Relaxed structures: AgCd2InS4

Hydrostatic pressure was applied to AgCd2InS4. The atoms and the lattice relaxed at each pressure.

AgCd2InS4 (I-42m), relaxed in HSE06 (our DFT code):
{"group": "I-42m", "cell": {"a": 5.905, "c": 11.547}, "sites": [["Ag", "2a", 0, 0, 0], ["Cd", "4d", 0, 0.5, 0.25], ["In", "2b", 0, 0, 0.5], ["S", "8i", 0.2421, 0.2421, 0.6234]]}

AgCd2InS4 (I-42m), relaxed in LDA (GPAW):
{"group": "I-42m", "cell": {"a": 5.741, "c": 11.343}, "sites": [["Ag", "2a", 0, 0, 0], ["Cd", "4d", 0, 0.5, 0.25], ["In", "2b", 0, 0, 0.5], ["S", "8i", 0.2482, 0.2482, 0.6229]]}

AgCd2InS4 (I-42m), relaxed in PBE0 (our DFT code):
{"group": "I-42m", "cell": {"a": 5.901, "c": 11.536}, "sites": [["Ag", "2a", 0, 0, 0], ["Cd", "4d", 0, 0.5, 0.25], ["In", "2b", 0, 0, 0.5], ["S", "8i", 0.242, 0.242, 0.6235]]}

AgCd2InS4 (I-42m), at 1.5 GPa, relaxed in HSE06 (our DFT code):
{"group": "I-42m", "cell": {"a": 5.857, "c": 11.45}, "sites": [["Ag", "2a", 0, 0, 0], ["Cd", "4d", 0, 0.5, 0.25], ["In", "2b", 0, 0, 0.5], ["S", "8i", 0.243, 0.243, 0.6233]]}

AgCd2InS4 (I-42m), at 1.5 GPa, relaxed in PBEsol (our DFT code):
{"group": "I-42m", "cell": {"a": 5.775, "c": 11.383}, "sites": [["Ag", "2a", 0, 0, 0], ["Cd", "4d", 0, 0.5, 0.25], ["In", "2b", 0, 0, 0.5], ["S", "8i", 0.2478, 0.2478, 0.6227]]}

AgCd2InS4 (I-42m), at 1.5 GPa, relaxed in r2SCAN (our DFT code):
{"group": "I-42m", "cell": {"a": 5.848, "c": 11.427}, "sites": [["Ag", "2a", 0, 0, 0], ["Cd", "4d", 0, 0.5, 0.25], ["In", "2b", 0, 0, 0.5], ["S", "8i", 0.2445, 0.2445, 0.6231]]}

AgCd2InS4 (I-42m), at 1.5 GPa, relaxed in LDA (GPAW):
{"group": "I-42m", "cell": {"a": 5.703, "c": 11.262}, "sites": [["Ag", "2a", 0, 0, 0], ["Cd", "4d", 0, 0.5, 0.25], ["In", "2b", 0, 0, 0.5], ["S", "8i", 0.2486, 0.2486, 0.6229]]}

AgCd2InS4 (I-42m), at 1.5 GPa, relaxed in r2SCAN+rVV10 (our DFT code):
{"group": "I-42m", "cell": {"a": 5.823, "c": 11.367}, "sites": [["Ag", "2a", 0, 0, 0], ["Cd", "4d", 0, 0.5, 0.25], ["In", "2b", 0, 0, 0.5], ["S", "8i", 0.2451, 0.2451, 0.623]]}

AgCd2InS4 (I-42m), at 1.5 GPa, relaxed in PBE0 (our DFT code):
{"group": "I-42m", "cell": {"a": 5.854, "c": 11.44}, "sites": [["Ag", "2a", 0, 0, 0], ["Cd", "4d", 0, 0.5, 0.25], ["In", "2b", 0, 0, 0.5], ["S", "8i", 0.2429, 0.2429, 0.6234]]}

AgCd2InS4 (I-42m), at 3 GPa, relaxed in HSE06 (our DFT code):
{"group": "I-42m", "cell": {"a": 5.816, "c": 11.36}, "sites": [["Ag", "2a", 0, 0, 0], ["Cd", "4d", 0, 0.5, 0.25], ["In", "2b", 0, 0, 0.5], ["S", "8i", 0.2438, 0.2438, 0.6233]]}

AgCd2InS4 (I-42m), at 3 GPa, relaxed in PBEsol (our DFT code):
{"group": "I-42m", "cell": {"a": 5.737, "c": 11.3}, "sites": [["Ag", "2a", 0, 0, 0], ["Cd", "4d", 0, 0.5, 0.25], ["In", "2b", 0, 0, 0.5], ["S", "8i", 0.2483, 0.2483, 0.6228]]}

AgCd2InS4 (I-42m), at 3 GPa, relaxed in r2SCAN (our DFT code):
{"group": "I-42m", "cell": {"a": 5.809, "c": 11.333}, "sites": [["Ag", "2a", 0, 0, 0], ["Cd", "4d", 0, 0.5, 0.25], ["In", "2b", 0, 0, 0.5], ["S", "8i", 0.2451, 0.2451, 0.623]]}

AgCd2InS4 (I-42m), at 3 GPa, relaxed in LDA (GPAW):
{"group": "I-42m", "cell": {"a": 5.669, "c": 11.188}, "sites": [["Ag", "2a", 0, 0, 0], ["Cd", "4d", 0, 0.5, 0.25], ["In", "2b", 0, 0, 0.5], ["S", "8i", 0.2489, 0.2489, 0.6229]]}

AgCd2InS4 (I-42m), at 3 GPa, relaxed in r2SCAN+rVV10 (our DFT code):
{"group": "I-42m", "cell": {"a": 5.787, "c": 11.274}, "sites": [["Ag", "2a", 0, 0, 0], ["Cd", "4d", 0, 0.5, 0.25], ["In", "2b", 0, 0, 0.5], ["S", "8i", 0.2457, 0.2457, 0.623]]}

AgCd2InS4 (I-42m), at 3 GPa, relaxed in PBE0 (our DFT code):
{"group": "I-42m", "cell": {"a": 5.812, "c": 11.352}, "sites": [["Ag", "2a", 0, 0, 0], ["Cd", "4d", 0, 0.5, 0.25], ["In", "2b", 0, 0, 0.5], ["S", "8i", 0.2437, 0.2437, 0.6233]]}

AgCd2InS4 (I-42m), at 6 GPa, relaxed in HSE06 (our DFT code):
{"group": "I-42m", "cell": {"a": 5.747, "c": 11.192}, "sites": [["Ag", "2a", 0, 0, 0], ["Cd", "4d", 0, 0.5, 0.25], ["In", "2b", 0, 0, 0.5], ["S", "8i", 0.2451, 0.2451, 0.6232]]}

AgCd2InS4 (I-42m), at 6 GPa, relaxed in PBEsol (our DFT code):
{"group": "I-42m", "cell": {"a": 5.673, "c": 11.143}, "sites": [["Ag", "2a", 0, 0, 0], ["Cd", "4d", 0, 0.5, 0.25], ["In", "2b", 0, 0, 0.5], ["S", "8i", 0.249, 0.249, 0.6228]]}

AgCd2InS4 (I-42m), at 6 GPa, relaxed in r2SCAN (our DFT code):
{"group": "I-42m", "cell": {"a": 5.747, "c": 11.152}, "sites": [["Ag", "2a", 0, 0, 0], ["Cd", "4d", 0, 0.5, 0.25], ["In", "2b", 0, 0, 0.5], ["S", "8i", 0.2462, 0.2462, 0.623]]}

AgCd2InS4 (I-42m), at 6 GPa, relaxed in LDA (GPAW):
{"group": "I-42m", "cell": {"a": 5.611, "c": 11.048}, "sites": [["Ag", "2a", 0, 0, 0], ["Cd", "4d", 0, 0.5, 0.25], ["In", "2b", 0, 0, 0.5], ["S", "8i", 0.2495, 0.2495, 0.623]]}

AgCd2InS4 (I-42m), at 6 GPa, relaxed in r2SCAN+rVV10 (our DFT code):
{"group": "I-42m", "cell": {"a": 5.733, "c": 11.076}, "sites": [["Ag", "2a", 0, 0, 0], ["Cd", "4d", 0, 0.5, 0.25], ["In", "2b", 0, 0, 0.5], ["S", "8i", 0.2466, 0.2466, 0.6229]]}

AgCd2InS4 (I-42m), at 6 GPa, relaxed in PBE0 (our DFT code):
{"group": "I-42m", "cell": {"a": 5.744, "c": 11.186}, "sites": [["Ag", "2a", 0, 0, 0], ["Cd", "4d", 0, 0.5, 0.25], ["In", "2b", 0, 0, 0.5], ["S", "8i", 0.245, 0.245, 0.6232]]}
